Relaxed structures: Sr2FeO3

One point defect at a time was put into Sr2FeO3: Fe vacancy; Kr interstitial. The perfect cell has 30 atoms. Its lattice was held, and the atoms relaxed.

Sr2FeO3 (Immm), spin-polarized, relaxed in r2SCAN:
{"group": "Immm", "cell": {"a": 3.551, "b": 3.919, "c": 12.899}, "sites": [["Fe", "2a", 0, 0, 0], ["O", "2d", 0, 0.5, 0], ["O", "4i", 0, 0, 0.1567], ["Sr", "4i", 0, 0, 0.3512]]}

A neutral Fe vacancy in Sr2FeO3 (Immm), 30-atom cell, spin-polarized, relaxed in r2SCAN:
{"group": "C2/m", "cell": {"a": 11.35, "b": 12.899, "c": 8.111, "beta": 130.9}, "sites": [["Fe", "4i", 0.0945, 0.5, 0.3973], ["Fe", "4i", 0.1997, 0, 0.7982], ["O", "2c", 0, 0, 0.5], ["O", "4g", 0, 0.1791, 0], ["O", "4i", 0.1028, 0.5, 0.8887], ["O", "4i", 0.2192, 0, 0.3353], ["O", "8j", 0.0944, 0.353, 0.3958], ["O", "8j", 0.1991, 0.1515, 0.8002], ["Sr", "4g", 0, 0.3585, 0], ["Sr", "8j", 0.0923, 0.1469, 0.38], ["Sr", "8j", 0.2158, 0.3527, 0.8093]]}

A neutral Kr interstitial in Sr2FeO3 (Immm), 30-atom cell, spin-polarized, relaxed in r2SCAN:
31
Lattice="7.1011 -3.9193 0 3.5506 7.8386 0 5.3258 1.9596 6.4493" pbc="T T T"
Fe 6.882 3.901 0.28
Sr 8.828 -1.889 1.343
Sr 8.83 1.938 1.716
Sr 8.87 5.797 1.76
O 3.519 -0.032 1.945
O 7.081 0.02 1.908
Sr 5.182 1.897 1.876
O 3.475 3.854 1.946
O 10.72 3.968 1.929
Sr 5.253 5.963 1.867
O 6.934 3.936 2.15
Kr 12.312 5.805 4.038
O 8.837 1.875 4.288
O 5.371 1.985 4.306
O 12.384 2.025 4.338
O 8.943 5.849 4.288
Sr 6.952 0.213 4.423
Sr 10.412 3.686 4.415
Sr 10.733 0.075 4.51
Sr 7.046 3.943 4.475
Sr 7.206 7.631 4.568
O 12.361 0.109 6.287
O 8.882 3.861 6.294
O 12.057 3.947 6.335
O 14.035 5.79 6.257
O 12.179 7.807 6.32
Fe 5.271 1.946 6.351
Fe 8.772 1.879 6.381
Fe 12.272 2.04 6.369
Fe 9.039 5.852 6.37
O 8.949 7.748 6.374

A neutral Kr interstitial in Sr2FeO3 (Immm), 30-atom cell, spin-polarized, relaxed in PBEsol (doubtful):
31
Lattice="7.1612 -3.7952 0 3.5806 7.5903 0 5.3709 1.8976 6.2094" pbc="T T T"
Fe 6.917 3.796 0.219
Sr 8.917 -1.842 1.252
Sr 8.876 1.891 1.641
Sr 8.92 5.618 1.679
O 3.524 -0.026 1.826
O 7.11 0.011 1.786
Sr 5.247 1.845 1.76
O 3.506 3.755 1.817
Sr 5.305 5.765 1.776
O 10.811 3.842 1.874
O 6.978 3.815 2.092
Kr 12.397 5.629 3.886
O 5.386 1.911 4.144
O 8.879 1.819 4.178
O 12.478 1.945 4.231
O 9.031 5.669 4.194
Sr 10.81 0.062 4.345
Sr 6.997 0.201 4.293
Sr 10.525 3.563 4.281
Sr 7.106 3.798 4.345
Sr 7.264 7.404 4.407
O 14.16 5.623 6.041
Fe 12.463 -1.91 6.126
O 12.442 0.103 6.063
Fe 8.865 1.857 6.116
Fe 12.4 1.948 6.113
O 9.005 3.742 6.072
O 12.265 3.785 6.102
Fe 9.106 5.642 6.124
O 12.334 7.604 6.1
O 9.009 7.483 6.151
